Relaxed structures: MnCdTe2

In MnCdTe2, the spins of the Mn atoms were started parallel, alternating in sign from one plane of Mn to the next, or absent. Indices refer to the conventional cell of the ordered crystal (R3m). On the cubic axes of the simpler crystal in which Mn and Cd aren't told apart, (0001) is of the type {111}, (10-10) is of the type {211} and (10-11) is of the type {311}. The atoms, the lattice and the sizes of the moments relaxed in each state.

MnCdTe2 (R3m), spins ferromagnetic, relaxed in PBEsol (VASP):
{"group": "R3m", "cell": {"a": 4.522, "c": 21.859}, "sites": [["Cd", "3a", 0, 0, 0.9989], ["Mn", "3a", 0, 0, 0.5017], ["Te", "3a", 0, 0, 0.379], ["Te", "3a", 0, 0, 0.8704]]}

MnCdTe2 (R3m), spins alternating (0001) planes, relaxed in PBEsol (VASP):
{"group": "R3m", "cell": {"a": 4.521, "c": 21.796}, "sites": [["Cd", "3a", 0, 0, 0.9989], ["Mn", "3a", 0, 0, 0.5018], ["Te", "3a", 0, 0, 0.3792], ["Te", "3a", 0, 0, 0.8701]]}

MnCdTe2 (started in R3m), spins alternating (10-10) planes, relaxed in PBEsol (VASP):
{"group": "Cm", "cell": {"a": 7.694, "b": 4.517, "c": 7.732, "beta": 109.27}, "sites": [["Cd", "2a", 0.0021, 0, 0.0048], ["Mn", "2a", 0.4989, 0, 0.4945], ["Te", "2a", 0.1184, 0.5, 0.8607], ["Te", "2a", 0.1307, 0, 0.3901]]}

MnCdTe2 (started in R3m), spins alternating (10-11) planes, relaxed in PBEsol (VASP):
{"group": "Cm", "cell": {"a": 7.705, "b": 4.514, "c": 7.722, "beta": 109.47}, "sites": [["Cd", "2a", 0.0034, 0, 0.0049], ["Mn", "2a", 0.4976, 0, 0.4941], ["Te", "2a", 0.1193, 0.5, 0.8603], ["Te", "2a", 0.1297, 0, 0.3907]]}

MnCdTe2 (R3m), no spin, relaxed in PBEsol (VASP):
{"group": "R3m", "cell": {"a": 4.238, "c": 21.209}, "sites": [["Cd", "3a", 0, 0, 0.0064], ["Mn", "3a", 0, 0, 0.495], ["Te", "3a", 0, 0, 0.1381], ["Te", "3a", 0, 0, 0.6105]]}
